Relaxed structures: TaRuPt2

In TaRuPt2, one Ta atom in 8 was replaced by Mo or W. All runs used one cell of 32 atoms, in which the atoms and the lattice relaxed.

TaRuPt2 (P4/mmm), relaxed in r2SCAN:
{"group": "P4/mmm", "cell": {"a": 3.861, "c": 4.053}, "sites": [["Pt", "2e", 0, 0.5, 0.5], ["Ru", "1c", 0.5, 0.5, 0], ["Ta", "1a", 0, 0, 0]]}

TaRuPt2 (P4/mmm), relaxed in PBEsol:
{"group": "P4/mmm", "cell": {"a": 3.845, "c": 4.03}, "sites": [["Pt", "2e", 0, 0.5, 0.5], ["Ru", "1c", 0.5, 0.5, 0], ["Ta", "1a", 0, 0, 0]]}

TaRuPt2 (P4/mmm), relaxed in r2SCAN+rVV10+SOC:
{"group": "P4/mmm", "cell": {"a": 3.847, "c": 4.038}, "sites": [["Pt", "2e", 0, 0.5, 0.5], ["Ru", "1c", 0.5, 0.5, 0], ["Ta", "1a", 0, 0, 0]]}

TaRuPt2 (P4/mmm), relaxed in HSE06:
{"group": "P4/mmm", "cell": {"a": 3.845, "c": 4.044}, "sites": [["Pt", "2e", 0, 0.5, 0.5], ["Ru", "1c", 0.5, 0.5, 0], ["Ta", "1a", 0, 0, 0]]}

Mo substituting for Ta in TaRuPt2 (P4/mmm), 1 in 8, relaxed in r2SCAN:
{"group": "I4/mmm", "cell": {"a": 10.913, "c": 8.097}, "sites": [["Mo", "2a", 0, 0, 0], ["Pt", "16k", 0.125, 0.375, 0.25], ["Pt", "16m", 0.1245, 0.1245, 0.2492], ["Ru", "8i", 0, 0.247, 0], ["Ru", "8j", 0, 0.2501, 0.5], ["Ta", "2b", 0, 0, 0.5], ["Ta", "4c", 0, 0.5, 0], ["Ta", "8h", 0.2491, 0.2491, 0.5]]}

Mo substituting for Ta in TaRuPt2 (P4/mmm), 1 in 8, relaxed in PBEsol:
{"group": "I4/mmm", "cell": {"a": 10.868, "c": 8.05}, "sites": [["Mo", "2a", 0, 0, 0], ["Pt", "16k", 0.125, 0.375, 0.25], ["Pt", "16m", 0.1244, 0.1244, 0.2489], ["Ru", "8i", 0, 0.2472, 0], ["Ru", "8j", 0, 0.25, 0.5], ["Ta", "2b", 0, 0, 0.5], ["Ta", "4c", 0, 0.5, 0], ["Ta", "8h", 0.2492, 0.2492, 0.5]]}

Mo substituting for Ta in TaRuPt2 (P4/mmm), 1 in 8, relaxed in r2SCAN+rVV10+SOC:
{"group": "I4/mmm", "cell": {"a": 10.874, "c": 8.068}, "sites": [["Mo", "2a", 0, 0, 0], ["Pt", "16k", 0.125, 0.375, 0.25], ["Pt", "16m", 0.1245, 0.1245, 0.2492], ["Ru", "8i", 0, 0.2471, 0], ["Ru", "8j", 0, 0.2501, 0.5], ["Ta", "2b", 0, 0, 0.5], ["Ta", "4c", 0, 0.5, 0], ["Ta", "8h", 0.2492, 0.2492, 0.5]]}

Mo substituting for Ta in TaRuPt2 (P4/mmm), 1 in 8, relaxed in HSE06:
{"group": "I4/mmm", "cell": {"a": 10.868, "c": 8.073}, "sites": [["Mo", "2a", 0, 0, 0], ["Pt", "16k", 0.1251, 0.3749, 0.25], ["Pt", "16m", 0.1244, 0.1244, 0.249], ["Ru", "8i", 0, 0.2463, 0], ["Ru", "8j", 0, 0.2502, 0.5], ["Ta", "2b", 0, 0, 0.5], ["Ta", "4c", 0, 0.5, 0], ["Ta", "8h", 0.249, 0.249, 0.5]]}

W substituting for Ta in TaRuPt2 (P4/mmm), 1 in 8, relaxed in r2SCAN:
{"group": "I4/mmm", "cell": {"a": 10.913, "c": 8.098}, "sites": [["Pt", "16k", 0.1251, 0.3749, 0.25], ["Pt", "16m", 0.1244, 0.1244, 0.2487], ["Ru", "8i", 0, 0.2468, 0], ["Ru", "8j", 0, 0.2499, 0.5], ["Ta", "2b", 0, 0, 0.5], ["Ta", "4c", 0, 0.5, 0], ["Ta", "8h", 0.249, 0.249, 0.5], ["W", "2a", 0, 0, 0]]}

W substituting for Ta in TaRuPt2 (P4/mmm), 1 in 8, relaxed in PBEsol:
{"group": "I4/mmm", "cell": {"a": 10.871, "c": 8.052}, "sites": [["Pt", "16k", 0.1251, 0.3749, 0.25], ["Pt", "16m", 0.1244, 0.1244, 0.2486], ["Ru", "8i", 0, 0.2472, 0], ["Ru", "8j", 0, 0.2499, 0.5], ["Ta", "2b", 0, 0, 0.5], ["Ta", "4c", 0, 0.5, 0], ["Ta", "8h", 0.249, 0.249, 0.5], ["W", "2a", 0, 0, 0]]}

W substituting for Ta in TaRuPt2 (P4/mmm), 1 in 8, relaxed in r2SCAN+rVV10+SOC:
{"group": "I4/mmm", "cell": {"a": 10.874, "c": 8.07}, "sites": [["Pt", "16k", 0.1251, 0.3749, 0.25], ["Pt", "16m", 0.1244, 0.1244, 0.2487], ["Ru", "8i", 0, 0.2471, 0], ["Ru", "8j", 0, 0.2499, 0.5], ["Ta", "2b", 0, 0, 0.5], ["Ta", "4c", 0, 0.5, 0], ["Ta", "8h", 0.249, 0.249, 0.5], ["W", "2a", 0, 0, 0]]}

W substituting for Ta in TaRuPt2 (P4/mmm), 1 in 8, relaxed in HSE06:
{"group": "I4/mmm", "cell": {"a": 10.871, "c": 8.074}, "sites": [["Pt", "16k", 0.1251, 0.3749, 0.25], ["Pt", "16m", 0.1244, 0.1244, 0.2487], ["Ru", "8i", 0, 0.2464, 0], ["Ru", "8j", 0, 0.25, 0.5], ["Ta", "2b", 0, 0, 0.5], ["Ta", "4c", 0, 0.5, 0], ["Ta", "8h", 0.2489, 0.2489, 0.5], ["W", "2a", 0, 0, 0]]}
